Relaxed structures: Hf3TaSe8

One point defect at a time was put into Hf3TaSe8: Ta-on-Hf antisite (site 1 of 2); Hf vacancy (site 2 of 2); Ta-on-Hf antisite (site 2 of 2). The perfect cell has 36 atoms. Its lattice was held, and the atoms relaxed.

A neutral Ta-on-Hf antisite (site 1 of 2) in Hf3TaSe8 (P-3m1), 36-atom cell, relaxed in r2SCAN+D3(BJ):
{"group": "P31m", "cell": {"a": 6.39, "c": 24.845}, "sites": [["Hf", "1a", 0, 0, 0.2485], ["Hf", "1a", 0, 0, 0.5006], ["Hf", "2b", "1/3", "2/3", 0.2485], ["Hf", "2b", "1/3", "2/3", 0.5006], ["Hf", "2b", "1/3", "2/3", 0.7516], ["Se", "3c", 0, 0.3261, 0.6882], ["Se", "3c", 0, 0.3333, 0.4368], ["Se", "3c", 0, "1/3", 0.1846], ["Se", "3c", 0, 0.3334, 0.9372], ["Se", "3c", 0, 0.6666, 0.5644], ["Se", "3c", 0, 0.6667, 0.0615], ["Se", "3c", 0, 0.6667, 0.3122], ["Se", "3c", 0, 0.6739, 0.815], ["Ta", "1a", 0, 0, 0.7515], ["Ta", "1a", 0, 0, 0.9994], ["Ta", "2b", "1/3", "2/3", 0.9994]]}

A neutral Ta-on-Hf antisite (site 1 of 2) in Hf3TaSe8 (P-3m1), 36-atom cell, relaxed in rVV10:
{"group": "P31m", "cell": {"a": 6.466, "c": 24.863}, "sites": [["Hf", "1a", 0, 0, 0.2486], ["Hf", "1a", 0, 0, 0.5005], ["Hf", "2b", "1/3", "2/3", 0.2486], ["Hf", "2b", "1/3", "2/3", 0.5005], ["Hf", "2b", "1/3", "2/3", 0.7515], ["Se", "3c", 0, 0.3265, 0.6869], ["Se", "3c", 0, 0.3333, 0.4356], ["Se", "3c", 0, 0.3333, 0.1835], ["Se", "3c", 0, 0.3334, 0.9361], ["Se", "3c", 0, 0.6666, 0.5655], ["Se", "3c", 0, 0.6666, 0.0629], ["Se", "3c", 0, 0.6667, 0.3134], ["Se", "3c", 0, 0.6736, 0.8161], ["Ta", "1a", 0, 0, 0.7513], ["Ta", "1a", 0, 0, 0.9995], ["Ta", "2b", "1/3", "2/3", 0.9995]]}

A neutral Hf vacancy (site 2 of 2) in Hf3TaSe8 (P-3m1), 36-atom cell, relaxed in r2SCAN+D3(BJ):
{"group": "P-31m", "cell": {"a": 6.39, "c": 24.845}, "sites": [["Hf", "2d", "1/3", "2/3", 0.5], ["Hf", "2e", 0, 0, 0.2521], ["Hf", "4h", "1/3", "2/3", 0.2518], ["Se", "6k", 0, 0.3294, 0.4388], ["Se", "6k", 0, 0.333, 0.1877], ["Se", "6k", 0, 0.3333, 0.9377], ["Se", "6k", 0, 0.3338, 0.6846], ["Ta", "1a", 0, 0, 0], ["Ta", "2c", "1/3", "2/3", 0]]}

A neutral Hf vacancy (site 2 of 2) in Hf3TaSe8 (P-3m1), 36-atom cell, relaxed in rVV10:
{"group": "P-31m", "cell": {"a": 6.466, "c": 24.863}, "sites": [["Hf", "2d", "1/3", "2/3", 0.5], ["Hf", "2e", 0, 0, 0.2517], ["Hf", "4h", "1/3", "2/3", 0.2514], ["Se", "6k", 0, 0.328, 0.4376], ["Se", "6k", 0, 0.3329, 0.1861], ["Se", "6k", 0, 0.3334, 0.9364], ["Se", "6k", 0, 0.334, 0.6837], ["Ta", "1a", 0, 0, 0], ["Ta", "2c", "1/3", "2/3", 0]]}

A neutral Ta-on-Hf antisite (site 2 of 2) in Hf3TaSe8 (P-3m1), 36-atom cell, relaxed in r2SCAN+D3(BJ):
{"group": "P-31m", "cell": {"a": 6.39, "c": 24.845}, "sites": [["Hf", "2d", "1/3", "2/3", 0.5], ["Hf", "2e", 0, 0, 0.249], ["Hf", "4h", "1/3", "2/3", 0.249], ["Se", "6k", 0, 0.3261, 0.4366], ["Se", "6k", 0, 0.3333, 0.1852], ["Se", "6k", 0, "1/3", 0.9379], ["Se", "6k", 0, 0.3334, 0.6873], ["Ta", "1a", 0, 0, 0], ["Ta", "1b", 0, 0, 0.5], ["Ta", "2c", "1/3", "2/3", 0]]}

A neutral Ta-on-Hf antisite (site 2 of 2) in Hf3TaSe8 (P-3m1), 36-atom cell, relaxed in rVV10:
{"group": "P-31m", "cell": {"a": 6.466, "c": 24.863}, "sites": [["Hf", "2d", "1/3", "2/3", 0.5], ["Hf", "2e", 0, 0, 0.2491], ["Hf", "4h", "1/3", "2/3", 0.2491], ["Se", "6k", 0, 0.3264, 0.4354], ["Se", "6k", 0, 0.3333, 0.184], ["Se", "6k", 0, 0.3333, 0.9366], ["Se", "6k", 0, 0.3334, 0.686], ["Ta", "1a", 0, 0, 0], ["Ta", "1b", 0, 0, 0.5], ["Ta", "2c", "1/3", "2/3", 0]]}
